Monoclinic Mn2NbS4 from first principles

This crystal was derived from Mn2VS4 (C2/m) by replacing V by Nb.

Method
Quantum ESPRESSO relaxed the cell in PBEsol, with GBRV 1.5 ultrasoft PBEsol pseudopotentials, cutoffs of 50 Ry for the orbitals and 400 Ry for the density, and Gaussian smearing of 0.1 eV. A copy was also relaxed with the machine-learned potential SevenNet-0 and r2SCAN (VASP).

Computing times, on virtual CPUs of a shared AMD EPYC server
Method | k-points | One run
PBEsol (Quantum ESPRESSO) | 11×7×11 | 7.1 min on 16 CPUs
r2SCAN (VASP) | 11×7×11 | not given
TM (VASP) | 11×7×11 | not given
SevenNet-0 | n/a | under 1 s on 1 CPU
PBEsol+DMFT (w2dynamics) | 10×6×10 | not given
One run is the wall time to compute the 7-atom cell from scratch, at fixed geometry with those k-points, plus any analysis of its bands, orbitals and charges, which differs between methods. DMFT's k-points and times are for primitive cells, which can have fewer atoms, and one run covers its bands and all the iterations of its loop.

The formation energy's elemental references include antiferromagnetic fcc Mn and the S8 molecule. The density of states is a broadened average over interpolated bands, and can be 20% or more from the value at the Fermi level itself. The spins were started parallel, and another order may lie lower.

Properties
Property | PBEsol | SevenNet-0 | r2SCAN
Formation energy (eV/atom) | −0.815 | −0.697 | n/a
Spin moment per atom (μB) | 0.64 | n/a | 1.31
Volume per atom (Å³) | 15.32 | 15.82 | n/a
Bulk modulus (GPa) | n/a | 88 | n/a
Density of states at E_F (states/eV per atom) | 0.64 | n/a | 0.28

It has no band gap in PBEsol, and the states at the Fermi level are mainly Mn d and Nb d. Dynamical mean-field theory (PBEsol+DMFT in w2dynamics; U = 6 eV and J = 0.76 eV on Mn d; U = 3 eV and J = 0.48 eV on Nb d; a static U of 3 eV on S p) describes the paramagnet at 600 K. Such results depend on U and J, and some true Mott insulators stay metals. The paramagnet is a bad metal, in which d electrons of Mn scatter too strongly to form quasiparticles, so it has no mass enhancement. It has unscreened d moments of up to 2.7 μB.

Stability
At 0 K, SevenNet-0 finds no imaginary vibration in a supercell of 14 atoms.

Structure
data_Mn2NbS4
_symmetry_space_group_name_H-M 'C2/m'
_symmetry_Int_Tables_number 12
_cell_length_a 12.687
_cell_length_b 3.206
_cell_length_c 5.9
_cell_angle_alpha 90
_cell_angle_beta 116.68
_cell_angle_gamma 90
loop_
_atom_site_label
_atom_site_fract_x
_atom_site_fract_y
_atom_site_fract_z
S1 0.1263 0 0.4587
S2 0.3593 0 0.0336
Nb1 0 0 0
Mn1 0.2556 0 0.2826